Relaxed structures: CoFe

One point defect at a time was put into CoFe: Fe vacancy; Co-on-Fe antisite; B interstitial. The perfect cell has 32 atoms. Its lattice was held, and the atoms relaxed.

A neutral Fe vacancy in CoFe (Pm-3m), 32-atom cell, spin-polarized, relaxed in PBEsol:
{"group": "Fm-3m", "cell": {"a": 11.208}, "sites": [["Co", "32f", 0.124, 0.124, 0.124], ["Co", "32f", 0.1247, 0.1247, 0.3753], ["Fe", "4b", 0, 0, 0.5], ["Fe", "8c", 0.25, 0.25, 0.25], ["Fe", "24d", 0, 0.25, 0.25], ["Fe", "24e", 0, 0, 0.2479]]}

A neutral Co-on-Fe antisite in CoFe (Pm-3m), 32-atom cell, spin-polarized, relaxed in PBEsol:
{"group": "Fm-3m", "cell": {"a": 11.208}, "sites": [["Co", "4a", 0, 0, 0], ["Co", "32f", 0.1247, 0.1247, 0.3753], ["Co", "32f", 0.126, 0.126, 0.126], ["Fe", "4b", 0, 0, 0.5], ["Fe", "8c", 0.25, 0.25, 0.25], ["Fe", "24d", 0, 0.25, 0.25], ["Fe", "24e", 0, 0, 0.2474]]}

A neutral B interstitial in CoFe (Pm-3m), 32-atom cell, spin-polarized, relaxed in PBEsol:
{"group": "I4/mmm", "cell": {"a": 7.926, "c": 11.208}, "sites": [["B", "2b", 0, 0, 0.5], ["Co", "4e", 0, 0, 0.1192], ["Co", "4e", 0, 0, 0.3396], ["Co", "8g", 0, 0.5, 0.1225], ["Co", "16m", 0.25, 0.25, 0.3744], ["Fe", "8i", 0, 0.2514, 0], ["Fe", "8j", 0, 0.2467, 0.5], ["Fe", "16n", 0, 0.256, 0.2465]]}
